Tetragonal In2WO6 from first principles

In2WO6 was derived from Ga2WO6 (P42/mnm) by replacing Ga by In.

Method
PBE: plane-wave DFT, gave the structure
HSE06: hybrid DFT, at the PBE geometry
CHGNet 0.3.0: machine-learned potential, relaxed for itself
r2SCAN: meta-GGA DFT, relaxed for itself

Computing times, on virtual CPUs of a shared Intel Xeon (Granite Rapids) server
Method | k-points | One run
PBE | 7×7×4 | 1.7 min on 1 CPU
r2SCAN | 7×7×4 | 64 s on 1 CPU
HSE06 | 4×4×2 | 5.3 min on 2 CPUs
CHGNet 0.3.0 | n/a | under 1 s on 1 CPU
One run is the wall time to compute the 18-atom cell from scratch, at fixed geometry with those k-points, plus any analysis of its bands, orbitals and charges, which differs between methods.

Spin-orbit coupling is left out of the properties listed below, though the crystal holds W.

Structure
data_In2WO6
_symmetry_space_group_name_H-M 'P42/mnm'
_symmetry_Int_Tables_number 136
_cell_length_a 4.877
_cell_length_b 4.877
_cell_length_c 9.648
_cell_angle_alpha 90
_cell_angle_beta 90
_cell_angle_gamma 90
loop_
_atom_site_label
_atom_site_fract_x
_atom_site_fract_y
_atom_site_fract_z
O1 0.3124 0.3124 0.1489
O2 0.2175 0.7825 0
In1 0 0 0.1642
W1 0 0 0.5

In has 6 O at 2.16 to 2.22 Å; W has 6 O at 1.93 to 1.95 Å.

Properties
Property | PBE | HSE06 | CHGNet 0.3.0 | r2SCAN
Band gap (eV) | 1.48 | 2.94 | n/a | 2.04
Formation energy (eV/atom) | −1.778 | n/a | n/a | −2.034
Volume per atom (Å³) | 12.75 | n/a | 12.88 | 12.33
Bulk modulus (GPa) | 168 | n/a | 142 | 196
Harmonic-mean electron mass (m_e) | 0.537 | n/a | n/a | 0.605
Harmonic-mean hole mass (m_e) | 2.06 | n/a | n/a | 1.94
Shear modulus (GPa) | 71 | n/a | 48 | 79
Debye temperature from elasticity (K) | 442 | n/a | 367 | 466
Highest TO phonon at Γ (cm⁻¹) | 799 | n/a | 760 | 844

In PBE the gap is direct; the valence edge is mainly O p; the conduction edge is mainly W d and In s.

Stability
At 0 K, PBE finds no imaginary vibration at the zone centre.